Relaxed structures: PaBr4

Films of PaBr4 with (101) faces were cut to different thicknesses. Each has the bulk's composition, and bare surfaces. The in-plane lattice was held at the bulk's, and all atoms relaxed.

The (101) surface of PaBr4 (I41/amd), 5.9 Å film, spin-polarized, relaxed in PBEsol:
10
Lattice="7.3528 0 0 -2.1384 7.035 0 0 0 17.2884" pbc="T T F"
Br 3.343 2.972 6.086
Br -0.013 5.459 6.875
Br 0.052 2.011 7.583
Br 3.306 6.401 7.583
Pa 2.12 3.879 8.26
Pa -1.519 6.576 9.029
Br 2.687 1.409 9.706
Br 4.647 4.054 9.706
Br 0.613 4.996 10.413
Br 6.748 0.448 11.202

The (101) surface of PaBr4 (I41/amd), 11.8 Å film, spin-polarized, relaxed in PBEsol (doubtful: the cells may differ in a second way, such as a distortion that only some of them made, so their differences needn't come from the stated change):
20
Lattice="7.3528 0 0 -2.1384 7.035 0 0 0 23.1668" pbc="T T F"
Br 2.758 3.406 4.717
Br -0.569 5.872 5.53
Br -0.513 2.426 6.255
Br 2.744 6.82 6.255
Pa 1.562 4.292 6.914
Pa -2.072 6.986 7.687
Br 2.143 1.816 8.344
Br 4.101 4.457 8.344
Br 0.06 5.406 9.072
Br 6.222 0.838 9.883
Br -1.345 6.447 13.284
Br 4.817 1.879 14.095
Br 0.777 2.828 14.823
Br 2.734 5.469 14.823
Pa 6.949 0.299 15.48
Pa 3.315 2.993 16.252
Br 2.133 0.465 16.911
Br 5.39 4.859 16.911
Br 5.446 1.413 17.637
Br 2.12 3.879 18.45
